Relaxed structures: NaTmS2

Films of NaTmS2 with (11-20) faces were cut to different thicknesses. Each has the bulk's composition, and bare surfaces. The in-plane lattice was held at the bulk's, and all atoms relaxed.

The (11-20) surface of NaTmS2 (R-3m), 3.9 Å film, spin-polarized, relaxed in PBEsol:
8
Lattice="6.9131 -0.0001 0 -2.2095 6.3987 0 0 0 14.9541" pbc="T T F"
S 1.383 1.479 6.413
S 3.321 4.92 6.413
Na -1.105 3.199 6.68
Tm 3.457 0 6.953
Tm 2.352 3.199 8.001
Na 0 0 8.275
S 4.426 1.72 8.541
S 0.278 4.678 8.541

The (11-20) surface of NaTmS2 (R-3m), 3.9 Å film, spin-polarized, relaxed in r2SCAN:
8
Lattice="6.9291 -0.0179 0 -2.231 6.4612 0 0 0 14.9541" pbc="T T F"
S 1.381 1.459 6.407
S 3.317 4.985 6.407
Na -1.116 3.231 6.662
Tm 3.465 -0.009 7.013
Tm 2.349 3.222 7.942
Na 0 0 8.292
S 4.432 1.754 8.548
S 0.266 4.689 8.548
